Computed properties of VNbN2 (Amm2)

VNbN2 was derived from TaNbN2 (Amm2; itself made from NbN by substitution) by replacing Ta by V.

Structure relaxed by r2SCAN in the program VASP. Also run on that structure: WC (GPAW). Relaxed separately: PBE (Quantum ESPRESSO) and the machine-learned potential MACE-MPA-0.

Computing times, on virtual CPUs of a shared server
Method | k-points | One run
r2SCAN (VASP) | 10×6×10 | not given
r2SCAN (GPAW) | 10×6×10 | 33 min on 8 CPUs
PBE (Quantum ESPRESSO) | 10×6×10 | not given
WC (GPAW) | 10×6×10 | 11 min on 8 CPUs
TPSS (VASP) | 10×6×10 | not given
MACE-MPA-0 | n/a | under 1 s on 1 CPU
One run is the wall time to compute the 12-atom cell from scratch, at fixed geometry with those k-points, plus any analysis of its bands, orbitals and charges, which differs between methods.

The density of states is a broadened average over interpolated bands, and can be 20% or more from the value at the Fermi level itself.

The crystal is orthorhombic (Amm2). Its primitive cell in POSCAR format:
VNbN2
1.0
0 0 2.8865
5.381 0 0
0 7.4427 -1.4432
N Nb V
6 3 3
Direct
0.0058 0.2455 0.0117
0.0058 0.7545 0.0117
0.3306 0.2458 0.6613
0.3306 0.7542 0.6613
0.6637 0.244 0.3273
0.6637 0.756 0.3273
0.448 0.5 0.896
0.8906 0 0.7811
0.7731 0.5 0.5462
0.2176 0 0.4351
0.1119 0.5 0.2239
0.5586 0 0.1172

Property | r2SCAN | PBE | MACE-MPA-0 | WC
Formation energy (eV/atom) | −1.275 | −1.077 | −1.002 | n/a
Volume per atom (Å³) | 9.63 | 9.71 | 9.77 | n/a
Density of states within 0.4 eV of E_F (states/eV per atom) | 0.26 | 0.33 | n/a | 0.32

It has no band gap in r2SCAN, and the states at the Fermi level are mainly V d and Nb d.

At 0 K, MACE-MPA-0 finds it unstable, with imaginary vibration at the zone centre (down to 63i cm⁻¹).